Relaxed structures: V8AlGe2

Films of V8AlGe2 with (001) faces were cut to different thicknesses. Each has the bulk's composition, and bare surfaces. Indices refer to the conventional cell of the ordered crystal (C2/m). The in-plane lattice was held at the bulk's, and all atoms relaxed.

V8AlGe2 (C2/m), relaxed in r2SCAN:
{"group": "C2/m", "cell": {"a": 12.477, "b": 4.25, "c": 6.461, "beta": 119.37}, "sites": [["Al", "2a", 0, 0, 0], ["Ge", "4i", 0.2137, 0.5, 0.656], ["V", "4i", 0.0337, 0.5, 0.7372], ["V", "4i", 0.0935, 0, 0.4546], ["V", "4i", 0.1443, 0.5, 0.1929], ["V", "4i", 0.181, 0, 0.8876]]}

The (001) surface of V8AlGe2 (C2/m), 5.6 Å film, relaxed in r2SCAN:
11
Lattice="6.5903 0.0003 0 -1.3706 4.0229 0 0 0 18.0974" pbc="T T F"
V 2.809 0.957 6.609
Ge 5.275 1.797 7.176
V 1.077 2.612 7.648
V 3.334 3.381 7.871
V 0.513 0.175 8.288
Al 3.009 1.025 9.049
V 5.506 1.876 9.809
V 1.315 2.693 10.227
V 3.571 3.462 10.45
Ge 0.744 0.253 10.922
V 3.21 1.094 11.488

The (001) surface of V8AlGe2 (C2/m), 5.6 Å film, relaxed in PBEsol:
11
Lattice="6.541 0 0 -1.3606 3.9935 0 0 0 18.0974" pbc="T T F"
V 2.722 0.927 6.622
Ge 5.231 1.782 7.211
V 1.104 2.605 7.667
V 3.334 3.364 7.919
V 0.522 0.178 8.245
Al 2.987 1.018 9.049
V 5.452 1.857 9.852
V 1.279 2.664 10.179
V 3.509 3.424 10.431
Ge 0.742 0.253 10.886
V 3.251 1.108 11.475

The (001) surface of V8AlGe2 (C2/m), 11.2 Å film, spin-polarized, relaxed in r2SCAN (doubtful):
22
Lattice="6.5903 0.0003 0 -1.3706 4.0229 0 0 0 23.7077" pbc="T T F"
V 2.927 0.997 6.492
Ge 5.375 1.831 7.08
V 1.1 2.62 7.661
V 3.416 3.409 7.877
V 0.526 0.179 8.345
Al 2.99 1.019 9.041
V 5.467 1.862 9.654
V 1.179 2.647 10.125
V 3.518 3.443 10.517
Ge 0.657 0.224 10.959
V 3.277 1.116 11.603
V 5.752 1.96 12.104
Ge 1.781 2.852 12.749
V 4.14 3.656 13.191
V 1.259 0.429 13.583
V 3.562 1.214 14.054
Al -0.552 2.057 14.667
V 1.912 2.897 15.363
V 4.241 3.69 15.831
V 1.338 0.456 16.047
Ge 3.654 1.245 16.627
V -0.489 2.078 17.216

The (001) surface of V8AlGe2 (C2/m), 16.8 Å film, relaxed in r2SCAN:
33
Lattice="6.5903 0.0003 0 -1.3706 4.0229 0 0 0 29.3179" pbc="T T F"
V 2.963 1.01 6.612
Ge 5.368 1.829 7.102
V 1.127 2.629 7.67
V 3.371 3.393 7.87
V 0.544 0.185 8.32
Al 3.013 1.026 9.079
V 5.484 1.868 9.67
V 1.185 2.649 10.111
V 3.52 3.444 10.523
Ge 0.668 0.228 10.942
V 3.286 1.12 11.601
V 5.767 1.965 12.096
Ge 1.779 2.851 12.721
V 4.145 3.657 13.18
V 1.239 0.422 13.558
V 3.542 1.207 14.028
Al -0.571 2.05 14.659
V 1.905 2.894 15.29
V 4.208 3.679 15.76
V 1.303 0.444 16.138
Ge 3.669 1.25 16.597
V -0.32 2.136 17.222
V 2.161 2.981 17.717
Ge 4.78 3.873 18.376
V 1.927 0.657 18.795
V 4.263 1.452 19.207
V -0.037 2.232 19.647
Al 2.435 3.075 20.239
V 4.903 3.916 20.998
V 2.076 0.707 21.448
V 4.32 1.472 21.648
Ge 0.08 2.272 22.216
V 2.484 3.091 22.706

The (001) surface of V8AlGe2 (C2/m), 16.8 Å film, relaxed in PBEsol:
33
Lattice="6.541 0 0 -1.3606 3.9935 0 0 0 29.3179" pbc="T T F"
V 2.91 0.991 6.647
Ge 5.317 1.811 7.124
V 1.129 2.613 7.696
V 3.349 3.369 7.902
V 0.534 0.182 8.342
Al 2.992 1.019 9.101
V 5.448 1.856 9.688
V 1.182 2.631 10.13
V 3.496 3.42 10.538
Ge 0.674 0.23 10.953
V 3.269 1.114 11.61
V 5.715 1.947 12.106
Ge 1.757 2.827 12.726
V 4.115 3.631 13.185
V 1.23 0.419 13.557
V 3.508 1.195 14.033
Al -0.567 2.035 14.659
V 1.899 2.875 15.285
V 4.177 3.652 15.761
V 1.292 0.44 16.133
Ge 3.649 1.243 16.592
V -0.309 2.123 17.212
V 2.138 2.957 17.708
Ge 4.732 3.841 18.365
V 1.911 0.651 18.78
V 4.225 1.439 19.188
V -0.042 2.214 19.63
Al 2.414 3.051 20.217
V 4.872 3.889 20.976
V 2.058 0.701 21.416
V 4.278 1.457 21.622
Ge 0.09 2.259 22.193
V 2.497 3.079 22.671
